Relaxed structures: TiPbS2Se2

In TiPbS2Se2, one Pb atom in 4 was replaced by V, Nb or Sb. All runs used one cell of 24 atoms, in which the atoms and the lattice relaxed.

V substituting for Pb in TiPbS2Se2 (P3m1), 1 in 4, relaxed in rev-vdW-DF2 (VASP) (doubtful):
{"group": "P3m1", "cell": {"a": 7.284, "c": 11.932}, "sites": [["Pb", "3d", 0.5027, 0.0053, 0.0048], ["S", "1c", "2/3", "1/3", 0.152], ["S", "1c", "2/3", "1/3", 0.6101], ["S", "3d", 0.1507, 0.3015, 0.1377], ["S", "3d", 0.1671, 0.3343, 0.6066], ["Se", "1b", "1/3", "2/3", 0.3722], ["Se", "1b", "1/3", "2/3", 0.8427], ["Se", "3d", 0.2608, 0.1304, 0.8685], ["Se", "3d", 0.334, 0.167, 0.3722], ["Ti", "1a", 0, 0, 0.5042], ["Ti", "3d", 0.5007, 0.0015, 0.5019], ["V", "1a", 0, 0, 0.0432]]}

Nb substituting for Pb in TiPbS2Se2 (P3m1), 1 in 4, relaxed in rev-vdW-DF2 (VASP) (doubtful):
{"group": "P3m1", "cell": {"a": 7.336, "c": 11.975}, "sites": [["Nb", "1a", 0, 0, 0.0429], ["Pb", "3d", 0.5037, 0.0074, 0.9984], ["S", "1c", "2/3", "1/3", 0.1455], ["S", "1c", "2/3", "1/3", 0.611], ["S", "3d", 0.1591, 0.3181, 0.1392], ["S", "3d", 0.1666, 0.3332, 0.6077], ["Se", "1b", "1/3", "2/3", 0.3766], ["Se", "1b", "1/3", "2/3", 0.845], ["Se", "3d", 0.2752, 0.1376, 0.8653], ["Se", "3d", 0.3349, 0.1675, 0.3758], ["Ti", "1a", 0, 0, 0.5047], ["Ti", "3d", 0.5006, 0.0012, 0.505]]}

Sb substituting for Pb in TiPbS2Se2 (P3m1), 1 in 4, relaxed in rev-vdW-DF2 (VASP):
{"group": "P3m1", "cell": {"a": 7.358, "c": 11.894}, "sites": [["Pb", "3d", 0.5004, 0.0009, 0.0084], ["S", "1c", "2/3", "1/3", 0.1457], ["S", "1c", "2/3", "1/3", 0.6122], ["S", "3d", 0.155, 0.3101, 0.1396], ["S", "3d", 0.1672, 0.3344, 0.6108], ["Sb", "1a", 0, 0, 0.0007], ["Se", "1b", "1/3", "2/3", 0.3754], ["Se", "1b", "1/3", "2/3", 0.8584], ["Se", "3d", 0.3242, 0.1621, 0.8569], ["Se", "3d", 0.3336, 0.1668, 0.3781], ["Ti", "1a", 0, 0, 0.5068], ["Ti", "3d", 0.5001, 0.0003, 0.5064]]}
